Relaxed structures: ScCrS3

One point defect at a time was put into ScCrS3: Sc vacancy; Sc-on-Cr antisite. The perfect cell has 30 atoms. Its lattice was held, and the atoms relaxed.

ScCrS3 (R-3), spin-polarized, relaxed in HSE06:
{"group": "R-3", "cell": {"a": 6.248, "c": 16.892}, "sites": [["Cr", "6c", 0, 0, 0.341], ["S", "18f", 0.0153, 0.6998, 0.2542], ["Sc", "6c", 0, 0, 0.1508]]}

ScCrS3 (R-3), spin-polarized, relaxed in r2SCAN+rVV10:
{"group": "R-3", "cell": {"a": 6.226, "c": 16.876}, "sites": [["Cr", "6c", 0, 0, 0.3405], ["S", "18f", 0.0149, 0.6514, 0.921], ["Sc", "6c", 0, 0, 0.1518]]}

A neutral Sc vacancy in ScCrS3 (R-3), 30-atom cell, spin-polarized, relaxed in HSE06:
29
Lattice="6.2481 0 0 -3.124 5.411 0 0 0 16.8916" pbc="T T T"
Cr 0 3.607 0.051
S 2.225 0.087 1.329
S 5.06 1.883 1.329
S 2.087 3.441 1.329
Sc 0 0 2.546
Sc 3.124 1.804 3.055
S 0.894 1.707 4.303
S -2.093 3.783 4.303
S 1.199 5.332 4.303
Cr 0 3.607 5.509
Cr 0 0 5.769
S -0.896 1.902 6.986
S 1.925 3.684 6.986
S -1.029 5.236 6.986
Sc 3.124 1.804 8.213
Sc 0 3.607 8.729
S 4.191 0.17 9.948
S 1.176 1.697 9.948
S 4.005 3.544 9.948
Cr 0 0 11.283
Cr 3.124 1.804 11.402
S 2.013 0.082 12.538
S 5.17 1.703 12.538
S 2.188 3.626 12.538
Sc 0 3.607 13.871
S 1.127 2.053 15.528
S -1.909 3.408 15.528
S 0.782 5.361 15.528
Cr 3.124 1.804 16.746

A neutral Sc vacancy in ScCrS3 (R-3), 30-atom cell, spin-polarized, relaxed in PBEsol:
29
Lattice="6.1662 0 0 -3.0831 5.3401 0 0 0 16.6369" pbc="T T T"
S 2.203 0.05 1.278
S 5.021 1.882 1.278
S 2.025 3.407 1.278
Sc 0 0 2.539
Sc 3.083 1.78 2.947
S 0.891 1.714 4.244
S -2.044 3.712 4.244
S 1.154 5.254 4.244
Cr 0 3.56 5.443
Cr 0 0 5.652
S -0.889 1.849 6.853
S 1.927 3.646 6.853
S -1.038 5.186 6.853
Sc 3.083 1.78 8.155
Sc 0 3.56 8.564
S 4.158 0.153 9.817
S 1.137 1.663 9.817
S 3.955 3.524 9.817
Cr 0 0 11.175
Cr 3.083 1.78 11.253
S 1.951 0.147 12.384
S 5.064 1.616 12.384
S 2.235 3.577 12.384
Sc 0 3.56 13.629
S 1.132 2.021 15.313
S -1.899 3.349 15.313
S 0.767 5.31 15.313
Cr 3.083 1.78 16.461
Cr 0 3.56 16.62

A neutral Sc vacancy in ScCrS3 (R-3), 30-atom cell, spin-polarized, relaxed in r2SCAN:
29
Lattice="6.2469 0 0 -3.1234 5.41 0 0 0 16.9326" pbc="T T T"
Cr 0 3.607 0.016
S 2.226 0.074 1.323
S 5.07 1.891 1.323
S 2.074 3.445 1.323
Sc 0 0 2.563
Sc 3.123 1.803 3.038
S 0.901 1.717 4.307
S -2.087 3.771 4.307
S 1.186 5.332 4.307
Cr 0 3.607 5.527
Cr 0 0 5.773
S -0.902 1.891 6.994
S 1.936 3.683 6.994
S -1.034 5.245 6.994
Sc 3.123 1.803 8.261
Sc 0 3.607 8.74
S 4.194 0.163 9.973
S 1.167 1.696 9.973
S 4.009 3.551 9.973
Cr 0 0 11.341
Cr 3.123 1.803 11.45
S 1.993 0.114 12.589
S 5.152 1.669 12.589
S 2.225 3.627 12.589
Sc 0 3.607 13.879
S 1.128 2.047 15.582
S -1.915 3.41 15.582
S 0.787 5.363 15.582
Cr 3.123 1.803 16.759

A neutral Sc vacancy in ScCrS3 (R-3), 30-atom cell, spin-polarized, relaxed in r2SCAN+rVV10:
29
Lattice="6.2256 0 0 -3.1128 5.3915 0 0 0 16.8763" pbc="T T T"
Cr 0 3.594 0.007
S 2.22 0.068 1.311
S 5.057 1.889 1.311
S 2.062 3.435 1.311
Sc 0 0 2.55
Sc 3.113 1.797 3.021
S 0.9 1.715 4.29
S -2.077 3.754 4.29
S 1.177 5.313 4.29
Cr 0 3.594 5.508
Cr 0 0 5.752
S -0.902 1.881 6.97
S 1.935 3.67 6.97
S -1.033 5.232 6.97
Sc 3.113 1.797 8.241
Sc 0 3.594 8.712
S 4.184 0.158 9.946
S 1.158 1.689 9.946
S 3.997 3.544 9.946
Cr 0 0 11.314
Cr 3.113 1.797 11.418
S 1.985 0.118 12.562
S 5.131 1.66 12.562
S 2.223 3.613 12.562
Sc 0 3.594 13.834
S 1.115 2.016 15.523
S -1.925 3.418 15.523
S 0.81 5.35 15.523
Cr 3.113 1.797 16.694

A neutral Sc-on-Cr antisite in ScCrS3 (R-3), 30-atom cell, spin-polarized, relaxed in HSE06:
30
Lattice="6.2481 0 0 -3.124 5.411 0 0 0 16.8916" pbc="T T T"
Cr 0 3.607 0.165
S 2.24 0.097 1.354
S 5.044 1.892 1.354
S 2.088 3.423 1.354
Sc 0 0 2.528
Sc 3.124 1.804 3.083
S 0.884 1.711 4.266
S -2.084 3.79 4.266
S 1.2 5.321 4.266
Cr 0 3.607 5.457
Cr 0 0 5.716
S -0.889 1.891 6.915
S 1.931 3.695 6.915
S -1.042 5.236 6.915
Sc 3.124 1.804 8.118
Sc 0 3.607 8.622
S 4.047 0.167 9.875
S 1.245 1.822 9.875
S 4.08 3.422 9.875
Sc 0 0 11.083
Cr 3.124 1.804 11.415
S 1.981 0.11 12.695
S 5.162 1.661 12.695
S 2.229 3.64 12.695
Sc 0 3.607 13.873
Sc 0 0 14.393
S 1.021 1.97 15.608
S -1.929 3.542 15.608
S 0.908 5.31 15.608
Cr 3.124 1.804 16.781

A neutral Sc-on-Cr antisite in ScCrS3 (R-3), 30-atom cell, spin-polarized, relaxed in PBEsol:
30
Lattice="6.1662 0 0 -3.0831 5.3401 0 0 0 16.6369" pbc="T T T"
Cr 0 3.56 0.143
S 2.204 0.064 1.319
S 5.009 1.877 1.319
S 2.036 3.399 1.319
Sc 0 0 2.527
Sc 3.083 1.78 2.993
S 0.878 1.721 4.208
S -2.031 3.719 4.208
S 1.154 5.24 4.208
Cr 0 3.56 5.388
Cr 0 0 5.592
S -0.886 1.836 6.779
S 1.937 3.655 6.779
S -1.05 5.19 6.779
Sc 3.083 1.78 8.025
Sc 0 3.56 8.433
S 3.984 0.136 9.741
S 1.209 1.821 9.741
S 4.056 3.382 9.741
Sc 0 0 10.93
Cr 3.083 1.78 11.224
S 1.986 0.128 12.513
S 5.063 1.656 12.513
S 2.201 3.557 12.513
Sc 0 3.56 13.706
Sc 0 0 14.16
S 1.03 1.924 15.398
S -1.932 3.486 15.398
S 0.902 5.27 15.398
Cr 3.083 1.78 16.556

A neutral Sc-on-Cr antisite in ScCrS3 (R-3), 30-atom cell, spin-polarized, relaxed in r2SCAN:
30
Lattice="6.2469 0 0 -3.1234 5.41 0 0 0 16.9326" pbc="T T T"
Cr 0 3.607 0.158
S 2.232 0.085 1.355
S 5.057 1.89 1.355
S 2.081 3.435 1.355
Sc 0 0 2.551
Sc 3.123 1.803 3.074
S 0.892 1.722 4.278
S -2.078 3.777 4.278
S 1.186 5.321 4.278
Cr 0 3.607 5.477
Cr 0 0 5.721
S -0.897 1.88 6.928
S 1.944 3.693 6.928
S -1.047 5.247 6.928
Sc 3.123 1.803 8.153
Sc 0 3.607 8.626
S 4.048 0.154 9.902
S 1.232 1.827 9.902
S 4.09 3.429 9.902
Sc 0 0 11.115
Cr 3.123 1.803 11.436
S 1.992 0.109 12.725
S 5.157 1.671 12.725
S 2.222 3.631 12.725
Sc 0 3.607 13.92
Sc 0 0 14.418
S 1.027 1.959 15.649
S -1.941 3.541 15.649
S 0.914 5.32 15.649
Cr 3.123 1.803 16.83

A neutral Sc-on-Cr antisite in ScCrS3 (R-3), 30-atom cell, spin-polarized, relaxed in r2SCAN+rVV10:
30
Lattice="6.2256 0 0 -3.1128 5.3915 0 0 0 16.8763" pbc="T T T"
Cr 0 3.594 0.157
S 2.223 0.08 1.351
S 5.044 1.885 1.351
S 2.071 3.426 1.351
Sc 0 0 2.543
Sc 3.113 1.797 3.062
S 0.89 1.721 4.263
S -2.067 3.76 4.263
S 1.178 5.302 4.263
Cr 0 3.594 5.46
Cr 0 0 5.699
S -0.895 1.869 6.904
S 1.942 3.682 6.904
S -1.047 5.233 6.904
Sc 3.113 1.797 8.126
Sc 0 3.594 8.594
S 4.036 0.15 9.868
S 1.224 1.821 9.868
S 4.078 3.421 9.868
Sc 0 0 11.08
Cr 3.113 1.797 11.396
S 1.99 0.11 12.684
S 5.135 1.669 12.684
S 2.213 3.613 12.684
Sc 0 3.594 13.877
Sc 0 0 14.369
S 1.026 1.948 15.599
S -1.939 3.529 15.599
S 0.913 5.306 15.599
Cr 3.113 1.797 16.776
